Relaxed structures: WPt5

One point defect at a time was put into WPt5: W vacancy; Pt vacancy (site 1 of 3); Pt vacancy (site 2 of 3). The perfect cell has 36 atoms. Its lattice was held, and the atoms relaxed.

WPt5 (Cmmm), relaxed in r2SCAN:
{"group": "Cmmm", "cell": {"a": 3.919, "b": 11.781, "c": 3.982}, "sites": [["Pt", "2c", 0, 0.5, 0.5], ["Pt", "4i", 0, 0.3425, 0], ["Pt", "4j", 0, 0.1628, 0.5], ["W", "2a", 0, 0, 0]]}

WPt5 (Cmmm), relaxed in PBEsol:
{"group": "Cmmm", "cell": {"a": 3.897, "b": 11.745, "c": 3.953}, "sites": [["Pt", "2c", 0, 0.5, 0.5], ["Pt", "4i", 0, 0.3415, 0], ["Pt", "4j", 0, 0.1633, 0.5], ["W", "2a", 0, 0, 0]]}

A neutral W vacancy in WPt5 (Cmmm), 36-atom cell, relaxed in r2SCAN:
{"group": "Cmmm", "cell": {"a": 11.757, "b": 11.781, "c": 7.964}, "sites": [["Pt", "4i", 0, 0.3404, 0], ["Pt", "4j", 0, 0.3465, 0.5], ["Pt", "4l", 0, 0.5, 0.2466], ["Pt", "8n", 0, 0.1648, 0.2519], ["Pt", "8o", 0.166, 0, 0.2542], ["Pt", "8p", 0.1623, 0.155, 0], ["Pt", "8q", 0.165, 0.161, 0.5], ["Pt", "16r", 0.1676, 0.3373, 0.2474], ["W", "2d", 0, 0, 0.5], ["W", "4g", 0.1737, 0.5, 0], ["W", "4h", 0.1728, 0.5, 0.5]]}

A neutral W vacancy in WPt5 (Cmmm), 36-atom cell, relaxed in PBEsol:
{"group": "Cmmm", "cell": {"a": 11.69, "b": 11.745, "c": 7.907}, "sites": [["Pt", "4i", 0, 0.3404, 0], ["Pt", "4j", 0, 0.3443, 0.5], ["Pt", "4l", 0, 0.5, 0.2486], ["Pt", "8n", 0, 0.1649, 0.2518], ["Pt", "8o", 0.1659, 0, 0.2527], ["Pt", "8p", 0.1625, 0.1566, 0], ["Pt", "8q", 0.1655, 0.1611, 0.5], ["Pt", "16r", 0.1675, 0.3369, 0.2476], ["W", "2d", 0, 0, 0.5], ["W", "4g", 0.1734, 0.5, 0], ["W", "4h", 0.172, 0.5, 0.5]]}

A neutral Pt vacancy (site 1 of 3) in WPt5 (Cmmm), 36-atom cell, relaxed in r2SCAN:
{"group": "Cmmm", "cell": {"a": 11.757, "b": 11.781, "c": 7.964}, "sites": [["Pt", "2d", 0, 0, 0.5], ["Pt", "4g", 0.1635, 0.5, 0], ["Pt", "4h", 0.1744, 0.5, 0.5], ["Pt", "4i", 0, 0.3324, 0], ["Pt", "4j", 0, 0.3414, 0.5], ["Pt", "8n", 0, 0.1489, 0.2413], ["Pt", "8p", 0.1622, 0.1539, 0], ["Pt", "8q", 0.1643, 0.1658, 0.5], ["Pt", "16r", 0.1662, 0.3413, 0.2488], ["W", "4l", 0, 0.5, 0.2485], ["W", "8o", 0.1663, 0, 0.2477]]}

A neutral Pt vacancy (site 1 of 3) in WPt5 (Cmmm), 36-atom cell, relaxed in PBEsol:
{"group": "Cmmm", "cell": {"a": 11.69, "b": 11.745, "c": 7.907}, "sites": [["Pt", "2d", 0, 0, 0.5], ["Pt", "4g", 0.1648, 0.5, 0], ["Pt", "4h", 0.1729, 0.5, 0.5], ["Pt", "4i", 0, 0.333, 0], ["Pt", "4j", 0, 0.3396, 0.5], ["Pt", "8n", 0, 0.1505, 0.2421], ["Pt", "8p", 0.1624, 0.1557, 0], ["Pt", "8q", 0.1647, 0.1655, 0.5], ["Pt", "16r", 0.1663, 0.3403, 0.2487], ["W", "4l", 0, 0.5, 0.2496], ["W", "8o", 0.166, 0, 0.2473]]}

A neutral Pt vacancy (site 2 of 3) in WPt5 (Cmmm), 36-atom cell, relaxed in r2SCAN:
{"group": "Amm2", "cell": {"a": 7.964, "b": 11.757, "c": 11.781}, "sites": [["Pt", "2a", 0, 0, 0.9938], ["Pt", "2b", 0.5, 0, 0.6831], ["Pt", "2b", 0.5, 0, 0.9838], ["Pt", "4c", 0.2293, 0, 0.8271], ["Pt", "4c", 0.2447, 0, 0.4997], ["Pt", "4c", 0.2479, 0, 0.1717], ["Pt", "4d", 0, 0.1672, 0.1773], ["Pt", "4d", 0, 0.17, 0.4899], ["Pt", "4e", 0.5, 0.1643, 0.4941], ["Pt", "4e", 0.5, 0.1645, 0.1744], ["Pt", "8f", 0.2433, 0.1647, 0.6701], ["Pt", "8f", 0.2532, 0.1652, 0.9955], ["Pt", "8f", 0.2541, 0.1666, 0.3335], ["W", "2a", 0, 0, 0.338], ["W", "2b", 0.5, 0, 0.3338], ["W", "4d", 0, 0.1646, 0.8312], ["W", "4e", 0.5, 0.17, 0.8325]]}

A neutral Pt vacancy (site 2 of 3) in WPt5 (Cmmm), 36-atom cell, relaxed in PBEsol:
{"group": "Amm2", "cell": {"a": 7.907, "b": 11.69, "c": 11.745}, "sites": [["Pt", "2a", 0, 0, 0.9931], ["Pt", "2b", 0.5, 0, 0.6795], ["Pt", "2b", 0.5, 0, 0.9872], ["Pt", "4c", 0.2346, 0, 0.8281], ["Pt", "4c", 0.2458, 0, 0.4998], ["Pt", "4c", 0.2489, 0, 0.1711], ["Pt", "4d", 0, 0.1669, 0.1757], ["Pt", "4d", 0, 0.1691, 0.4913], ["Pt", "4e", 0.5, 0.1651, 0.4941], ["Pt", "4e", 0.5, 0.1655, 0.1743], ["Pt", "8f", 0.2433, 0.1646, 0.6698], ["Pt", "8f", 0.2522, 0.1655, 0.9962], ["Pt", "8f", 0.2527, 0.1667, 0.3335], ["W", "2a", 0, 0, 0.3372], ["W", "2b", 0.5, 0, 0.3338], ["W", "4d", 0, 0.1651, 0.8313], ["W", "4e", 0.5, 0.1682, 0.8325]]}
